Crystal record: In8SbPAs6 (Cm)

In8SbPAs6 was derived from In4PAs3 (Cm; itself made from InAs by substitution) by replacing 50% of the P by Sb in an ordered pattern.

Structure relaxed by r2SCAN in the program VASP. Also run on that structure: the hybrid HSE06+D3(BJ) (VASP). Relaxed separately: PBE (VASP).

Computing times, on virtual CPUs of a shared server
Method | k-points | One run
r2SCAN (VASP) | 4×4×4 | not given
r2SCAN (GPAW) | 4×4×4 | 8.1 min on 8 CPUs
PBE (VASP) | 4×4×4 | not given
r2SCAN+rVV10 (VASP) | 4×4×4 | not given
HSE06+D3(BJ) (VASP) | 2×2×2 | not given
One run is the wall time to compute the 16-atom cell from scratch, at fixed geometry with those k-points, plus any analysis of its bands, orbitals and charges, which differs between methods.

The formation energy's elemental references include orthorhombic P.

The crystal is monoclinic (Cm). Its primitive cell in extended XYZ format, in Å:
16
Lattice="7.522 -4.3416 -0.0005 7.522 4.3416 -0.0005 -2.5078 0 7.0901" pbc="T T T"
Sb 5.023 0 7.078
P 10.048 0 3.579
As 12.537 0 7.085
As 8.769 -2.155 7.088
As 8.769 2.155 7.088
As 6.274 -2.209 3.549
As 6.274 2.209 3.549
As 2.483 0 3.519
In 2.506 0 0.866
In 6.222 2.255 0.917
In 6.222 -2.255 0.917
In 10.114 0 0.997
In 12.485 0 4.453
In 8.801 -2.124 4.417
In 8.801 2.124 4.417
In 5.019 0 4.285

Band gap (eV): r2SCAN gives 0.00, HSE06+D3(BJ) gives 0.33, PBE gives 0.00
Formation energy (eV/atom): r2SCAN gives −0.358, PBE gives −0.213
Volume per atom (Å³): r2SCAN gives 28.94, PBE gives 30.03

It has no band gap in r2SCAN. The tight-binding model GFN1-xTB has no result, as it failed a test of convergence.

At 0 K, the machine-learned potential PET-MAD-S 1.6 finds no imaginary vibration at the zone centre. Its r2SCAN energy of mixing from In4PAs3 and In4SbAs3 in the Cm structure is +5 meV/atom.